Relaxed structures: In2Ga5P4As3

In In2Ga5P4As3, every P atom was replaced by N or Sb. Each began in the structure of In2Ga5P4As3, and the atoms and the lattice relaxed within its symmetry.

In2Ga5P4As3 (Cm), relaxed in HSE06:
{"group": "Cm", "cell": {"a": 17.531, "b": 4.008, "c": 9.825, "beta": 111.94}, "sites": [["As", "2a", 0.0007, 0, 0.7314], ["As", "2a", 0.1464, 0, 0.1839], ["As", "2a", 0.3499, 0.5, 0.3277], ["Ga", "2a", 0.076, 0.5, 0.7068], ["Ga", "2a", 0.1513, 0, 0.4389], ["Ga", "2a", 0.2127, 0.5, 0.1341], ["Ga", "2a", 0.2801, 0, 0.8566], ["Ga", "2a", 0.3526, 0.5, 0.5776], ["In", "2a", 0.434, 0, 0.2942], ["In", "2a", 0.4952, 0.5, 0.993], ["P", "2a", 0.0841, 0.5, 0.4706], ["P", "2a", 0.2121, 0.5, 0.89], ["P", "2a", 0.2875, 0, 0.6182], ["P", "2a", 0.4174, 0, 0.0269]]}

In2Ga5P4As3 (Cm), relaxed in HSEsol:
{"group": "Cm", "cell": {"a": 17.374, "b": 3.973, "c": 9.738, "beta": 111.94}, "sites": [["As", "2a", 0.0007, 0, 0.7311], ["As", "2a", 0.1464, 0, 0.1839], ["As", "2a", 0.3498, 0.5, 0.3278], ["Ga", "2a", 0.0759, 0.5, 0.7067], ["Ga", "2a", 0.1514, 0, 0.4387], ["Ga", "2a", 0.2127, 0.5, 0.1341], ["Ga", "2a", 0.2799, 0, 0.8566], ["Ga", "2a", 0.3526, 0.5, 0.5778], ["In", "2a", 0.4341, 0, 0.2945], ["In", "2a", 0.4953, 0.5, 0.993], ["P", "2a", 0.0843, 0.5, 0.4705], ["P", "2a", 0.212, 0.5, 0.89], ["P", "2a", 0.2876, 0, 0.6184], ["P", "2a", 0.4173, 0, 0.0269]]}

In2Ga5N4As3 (Cm), relaxed in PBEsol:
{"group": "Cm", "cell": {"a": 15.788, "b": 3.567, "c": 8.902, "beta": 111.91}, "sites": [["As", "2a", 0.0003, 0, 0.7271], ["As", "2a", 0.142, 0, 0.1838], ["As", "2a", 0.3451, 0.5, 0.3241], ["Ga", "2a", 0.0931, 0.5, 0.7009], ["Ga", "2a", 0.1586, 0, 0.4689], ["Ga", "2a", 0.2093, 0.5, 0.0841], ["Ga", "2a", 0.2817, 0, 0.8597], ["Ga", "2a", 0.3346, 0.5, 0.5903], ["In", "2a", 0.4575, 0, 0.2998], ["In", "2a", 0.4734, 0.5, 0.9941], ["N", "2a", 0.0996, 0.5, 0.484], ["N", "2a", 0.2176, 0.5, 0.8717], ["N", "2a", 0.2828, 0, 0.6358], ["N", "2a", 0.4044, 0, 0.0257]]}

In2Ga5N4As3 (Cm), relaxed in HSE06:
{"group": "Cm", "cell": {"a": 15.665, "b": 3.611, "c": 8.879, "beta": 111.42}, "sites": [["As", "2a", 0.0009, 0, 0.7292], ["As", "2a", 0.1409, 0, 0.1826], ["As", "2a", 0.3468, 0.5, 0.3226], ["Ga", "2a", 0.0933, 0.5, 0.7017], ["Ga", "2a", 0.1584, 0, 0.4678], ["Ga", "2a", 0.2089, 0.5, 0.0861], ["Ga", "2a", 0.2821, 0, 0.8594], ["Ga", "2a", 0.3351, 0.5, 0.5873], ["In", "2a", 0.4567, 0, 0.3015], ["In", "2a", 0.4723, 0.5, 0.9951], ["N", "2a", 0.0995, 0.5, 0.4842], ["N", "2a", 0.2178, 0.5, 0.8728], ["N", "2a", 0.2826, 0, 0.6342], ["N", "2a", 0.4047, 0, 0.0255]]}

In2Ga5Sb4As3 (Cm), relaxed in PBEsol:
{"group": "Cm", "cell": {"a": 18.591, "b": 4.272, "c": 10.462, "beta": 112.09}, "sites": [["As", "2a", 0.0017, 0, 0.7331], ["As", "2a", 0.1494, 0, 0.1833], ["As", "2a", 0.35, 0.5, 0.3327], ["Ga", "2a", 0.0686, 0.5, 0.7126], ["Ga", "2a", 0.1454, 0, 0.416], ["Ga", "2a", 0.2158, 0.5, 0.1614], ["Ga", "2a", 0.2789, 0, 0.8514], ["Ga", "2a", 0.3631, 0.5, 0.5764], ["In", "2a", 0.0074, 0, 0.9899], ["In", "2a", 0.4209, 0, 0.2913], ["Sb", "2a", 0.0773, 0.5, 0.466], ["Sb", "2a", 0.2109, 0.5, 0.9027], ["Sb", "2a", 0.2878, 0, 0.6062], ["Sb", "2a", 0.4228, 0, 0.027]]}

In2Ga5Sb4As3 (Cm), relaxed in HSE06:
{"group": "Cm", "cell": {"a": 18.681, "b": 4.289, "c": 10.505, "beta": 112.11}, "sites": [["As", "2a", 0.0015, 0, 0.7338], ["As", "2a", 0.1493, 0, 0.1837], ["As", "2a", 0.3501, 0.5, 0.3319], ["Ga", "2a", 0.0685, 0.5, 0.7124], ["Ga", "2a", 0.1455, 0, 0.4169], ["Ga", "2a", 0.2158, 0.5, 0.1608], ["Ga", "2a", 0.2795, 0, 0.852], ["Ga", "2a", 0.363, 0.5, 0.5756], ["In", "2a", 0.0072, 0, 0.9905], ["In", "2a", 0.4208, 0, 0.2909], ["Sb", "2a", 0.0768, 0.5, 0.4657], ["Sb", "2a", 0.2109, 0.5, 0.902], ["Sb", "2a", 0.2879, 0, 0.6064], ["Sb", "2a", 0.4232, 0, 0.0274]]}

In2Ga5Sb4As3 (Cm), relaxed in HSEsol:
{"group": "Cm", "cell": {"a": 18.503, "b": 4.241, "c": 10.402, "beta": 112.14}, "sites": [["As", "2a", 0.0016, 0, 0.7336], ["As", "2a", 0.1493, 0, 0.1835], ["As", "2a", 0.35, 0.5, 0.3322], ["Ga", "2a", 0.0686, 0.5, 0.7126], ["Ga", "2a", 0.1454, 0, 0.4165], ["Ga", "2a", 0.2158, 0.5, 0.1609], ["Ga", "2a", 0.2793, 0, 0.8518], ["Ga", "2a", 0.363, 0.5, 0.5759], ["In", "2a", 0.0074, 0, 0.9903], ["In", "2a", 0.4208, 0, 0.291], ["Sb", "2a", 0.0769, 0.5, 0.4658], ["Sb", "2a", 0.2109, 0.5, 0.9024], ["Sb", "2a", 0.2878, 0, 0.6063], ["Sb", "2a", 0.4231, 0, 0.0273]]}
